Computed properties of Sn3TiTeSe7 (Cm)

This crystal was built from Pt3TiTeSe7 (Cm; itself made from PtSe2 by substitution) by replacing Pt by Sn.

How was it computed?
We optimised the atoms and lattice with plane-wave r2SCAN+D3(BJ) in VASP, keeping the symmetry. For comparison we relaxed it with rev-vdW-DF2 (VASP).

Computing times, on virtual CPUs of a shared AMD EPYC server
Method | k-points | One run
r2SCAN+D3(BJ) (VASP) | 5×5×5 | not given
r2SCAN+D3(BJ) (GPAW) | 5×5×5 | 10 min on 8 CPUs
rev-vdW-DF2 (VASP) | 5×5×5 | not given
mBEEF (VASP) | 5×5×5 | not given
HSE06+D3(BJ) (VASP) | 6×6×6 | not given
One run is the wall time to compute the 12-atom cell from scratch, at fixed geometry with those k-points, plus any analysis of its bands, orbitals and charges, which differs between methods. HSE06+D3(BJ) (VASP) takes its exact exchange from every second k-point along each axis.

The density of states is a broadened average over interpolated bands, and can be 20% or more from the value at the Fermi level itself.

Where are the atoms?
data_Sn3TiTeSe7
_symmetry_space_group_name_H-M 'Cm'
_symmetry_Int_Tables_number 8
_cell_length_a 12.47
_cell_length_b 7.633
_cell_length_c 9.045
_cell_angle_alpha 90
_cell_angle_beta 132.97
_cell_angle_gamma 90
loop_
_atom_site_label
_atom_site_fract_x
_atom_site_fract_y
_atom_site_fract_z
Ti1 0.0174 0 0.0248
Se1 0.4566 0.2596 0.156
Se2 0.2906 0 0.3281
Se3 0.0406 0.2338 0.8357
Se4 0.791 0 0.326
Se5 0.2092 0 0.6658
Te1 0.7012 0 0.6853
Sn1 0.2475 0.2525 0.497
Sn2 0.5013 0 0.9927

What does the calculation predict?
Formation energy (eV/atom): r2SCAN+D3(BJ) gives −0.556, rev-vdW-DF2 gives −0.453
Volume per atom (Å³): r2SCAN+D3(BJ) gives 26.25, rev-vdW-DF2 gives 25.86
Density of states within 0.4 eV of E_F (states/eV per atom): r2SCAN+D3(BJ) gives 0.29, rev-vdW-DF2 gives 0.47

It has no band gap in r2SCAN+D3(BJ), and the states at the Fermi level are mainly Se p and Te p.